Y2Ni4Si2AsP (Amm2)

Y2Ni4Si2AsP was built from YFe2SiP (I4mm) by replacing Fe by Ni, then replacing 50% of the P by As in an ordered pattern.

The geometry is from r2SCAN (our DFT code, 500 eV cutoff) under symmetry constraints. Values from the hybrid HSE06 (our DFT code), PBEsol (our DFT code) and the machine-learned potential PET-OMat-S follow a separate relaxation.

Computing times, on virtual CPUs of a shared AMD EPYC server
Method | k-points | One run
r2SCAN (our DFT code) | 7×7×6 | 2.1 min on 1 CPU
r2SCAN (VASP) | 7×7×6 | not given
PBEsol (our DFT code) | 7×7×6 | 81 s on 1 CPU
r2SCAN+rVV10 (VASP) | 7×7×6 | not given
rMS-RPBEl (VASP) | 7×7×6 | not given
HSE06 (our DFT code) | 7×7×6 | 82 s on 8 CPUs
PET-OMat-S | n/a | under 1 s on 1 CPU
PBEsol+DMFT (w2dynamics) | 8×8×6 | not given
One run is the wall time to compute the 10-atom cell from scratch, at fixed geometry with those k-points, plus any analysis of its bands, orbitals and charges, which differs between methods. DMFT's k-points and times are for primitive cells, which can have fewer atoms, and one run covers its bands and all the iterations of its loop.

The properties listed below are for a state with no moment on Ni. The formation energy's elemental references include orthorhombic P. HSE06 tends to make a metal's bands too wide and its moments too large, so a GGA is often nearer to measurement. The density of states is a broadened average over interpolated bands, and can be 20% or more from the value at the Fermi level itself.

Property | r2SCAN | HSE06 | PBEsol | PET-OMat-S
Formation energy (eV/atom) | −0.963 | −1.002 | −0.989 | −0.906
Volume per atom (Å³) | 14.77 | 14.69 | 14.50 | 14.95
Bulk modulus (GPa) | n/a | n/a | 150 | 134
Density of states within 0.4 eV of E_F (states/eV per atom) | 0.48 | 0.31 | 0.50 | n/a
Shear modulus (GPa) | n/a | n/a | 79 | 67
Debye temperature from elasticity (K) | n/a | n/a | 471 | 436

It has no band gap in r2SCAN. It has none in HSE06 either. Dynamical mean-field theory (PBEsol+DMFT in w2dynamics; U = 8.5 eV and J = 0.93 eV on Ni d; a static U of 2 eV on As p and 2 eV on P p) describes the paramagnet at 600 K. Such results depend on U and J, and some true Mott insulators stay metals. The paramagnet is a Fermi liquid. It has a mass enhancement of 1.2 and no large unscreened d moment.

At 0 K, r2SCAN finds no imaginary vibration at the zone centre.

Orthorhombic, Amm2 (No. 38), with a = 5.569 Å, b = 5.560 Å, c = 9.542 Å
Si 2b (1/2, 0, 0.126), 2a (0, 0, 0.634)
As 2a (0, 0, 0.377)
P 2b (1/2, 0, 0.878)
Ni 8f (0.261, 0.257, 0.249)
Y 2a (0, 0, 0.001), 2b (1/2, 0, 0.501)